Orthorhombic YGa2AlN4 from first principles

This crystal was built from ScGa2AlN4 (Pmm2; itself made from GaAlN2 by substitution) by replacing Sc by Y.

Method
r2SCAN: meta-GGA DFT (our DFT code), gave the structure
HSE06: hybrid DFT (our DFT code), at the r2SCAN geometry
PBEsol: plane-wave DFT (our DFT code), relaxed for itself

Computing times, on virtual CPUs of a shared AMD EPYC server
Method | k-points | One run
r2SCAN (our DFT code) | 9×4×6 | 46 s on 1 CPU
PBEsol (our DFT code) | 9×4×6 | 27 s on 1 CPU
r2SCAN+D3(BJ) (our DFT code) | 9×4×6 | 30 s on 1 CPU
TASK (VASP) | 9×4×6 | not given
HSE06 (our DFT code) | 5×2×4 | 34 s on 1 CPU
DD-PBE0 (our DFT code) | 5×2×4 | 41 s on 1 CPU
RPA@r2SCAN (VASP) | n/a | not given
One run is the wall time to compute the 8-atom cell from scratch, at fixed geometry with those k-points, plus any analysis of its bands, orbitals and charges, which differs between methods. One run of DD-PBE0 (our DFT code) leaves out the run for its permittivity. The RPA's time for a cell covers about twenty starts of its program, on the primitive cell and several k-meshes, which count as one run.

Structure
Orthorhombic, Pmm2 (No. 25), with a = 3.293 Å, b = 6.864 Å, c = 4.434 Å
N 1a (0, 0, 0.279), 2h (1/2, 0.217, 0.761), 1b (0, 1/2, 0.179)
Al 1c (1/2, 0, 0.509)
Y 1d (1/2, 1/2, 0.511)
Ga 2g (0, 0.229, 0.000)

Y has 4 N at 2.21 to 2.24 Å; Al has 4 N at 1.86 to 1.94 Å; Ga has 4 N at 1.96 to 2.02 Å.

Stability
At 0 K, r2SCAN finds no imaginary vibration at the zone centre. The RPA's numerical error is about 5 meV per atom in a crystal with a clear gap and 15 in one without, or at times three times that, so it doesn't resolve smaller differences. In RPA@r2SCAN (VASP), at the r2SCAN geometry, this crystal's formation energy from the elements is −0.980 eV/atom.

Properties
Property | r2SCAN | HSE06 | PBEsol
Band gap (eV) | 2.02 | 2.77 | 1.58
Formation energy (eV/atom) | −1.027 | n/a | −0.927
Volume per atom (Å³) | 12.53 | n/a | 12.48
Mean static permittivity | 11.5 | n/a | 12.0
Bulk modulus (GPa) | n/a | n/a | 157
Harmonic-mean electron mass (m_e) | 0.234 | n/a | 0.222

In r2SCAN the gap is indirect; the valence edge is mainly N p; the conduction edge is mainly N s and Ga s.